Tetragonal SrIrFeB2 from first principles

This crystal was modelled from SrIrCoB2 (I-4m2) by replacing Co by Fe.

We optimised the atoms and lattice with plane-wave r2SCAN in our DFT code, keeping the symmetry. We then ran AM05+SOC (VASP) on the result. For comparison we relaxed it with the hybrid HSE06 (our DFT code) and PBEsol (our DFT code).

Computing times, on virtual CPUs of a shared Intel Xeon server
Method | k-points | One run
r2SCAN (our DFT code) | 10×10×10 | 1.8 min on 4 CPUs
PBEsol (our DFT code) | 10×10×10 | 4 min on 1 CPU
AM05+SOC (VASP) | 10×10×10 | not given
r2SCAN+rVV10 (our DFT code) | 10×10×10 | 2.1 min on 2 CPUs
HSE06 (our DFT code) | 8×8×8 | 4.2 min on 8 CPUs
PBEsol+DMFT (w2dynamics) | 12×12×12 | not given
One run is the wall time to compute the 5-atom cell from scratch, at fixed geometry with those k-points, plus any analysis of its bands, orbitals and charges, which differs between methods. DMFT's k-points and times are for primitive cells, which can have fewer atoms, and one run covers its bands and all the iterations of its loop.

r2SCAN tends to overstate a metal's moments. HSE06 tends to make a metal's bands too wide and its moments too large, so a GGA is often nearer to measurement. The density of states is a broadened average over interpolated bands, and can be 20% or more from the value at the Fermi level itself. Bulk SrIrFeB2 was computed with parallel spins. At its relaxed geometry under PBEsol, the lower of two antiparallel starts ends within 15 meV per magnetic atom, so the true order is left open. That test may not hold for r2SCAN, which finds much larger moments.

Property | Method and value
Formation energy (eV/atom) | r2SCAN gives −0.364, PBEsol gives −0.374
Spin moment per atom (μB) | r2SCAN gives 0.22, HSE06 gives 0.49, PBEsol gives 0.09, AM05+SOC gives 0.10
Volume per atom (Å³) | r2SCAN gives 15.44, PBEsol gives 15.03
Bulk modulus (GPa) | PBEsol gives 95
Density of states at E_F (states/eV per atom) | r2SCAN gives 0.60, HSE06 gives 0.42, PBEsol gives 0.69, AM05+SOC gives 0.71
Shear modulus (GPa) | PBEsol gives 56
Debye temperature from elasticity (K) | PBEsol gives 356

It has no band gap in r2SCAN. It has none in HSE06 either. Dynamical mean-field theory (PBEsol+DMFT in w2dynamics; U = 6.6 eV and J = 0.82 eV on Fe d) describes the paramagnet at 600 K. Such results depend on U and J. The paramagnet is a Fermi liquid. It has a mass enhancement of 1.6 and no large unscreened d moment.

At 0 K, r2SCAN finds no imaginary vibration at the zone centre.

The crystal is tetragonal (I-4m2). Its primitive cell in fractional coordinates:
a, b, c = 3.8, 3.8, 5.984 Å; α, β, γ = 108.52°, 71.48°, 90°
B 0.3228 0.6772 0.3544
B 0.6772 0.3228 0.6456
Fe 0.25 0.25 0.5
Sr 0 0 0
Ir 0.75 0.75 0.5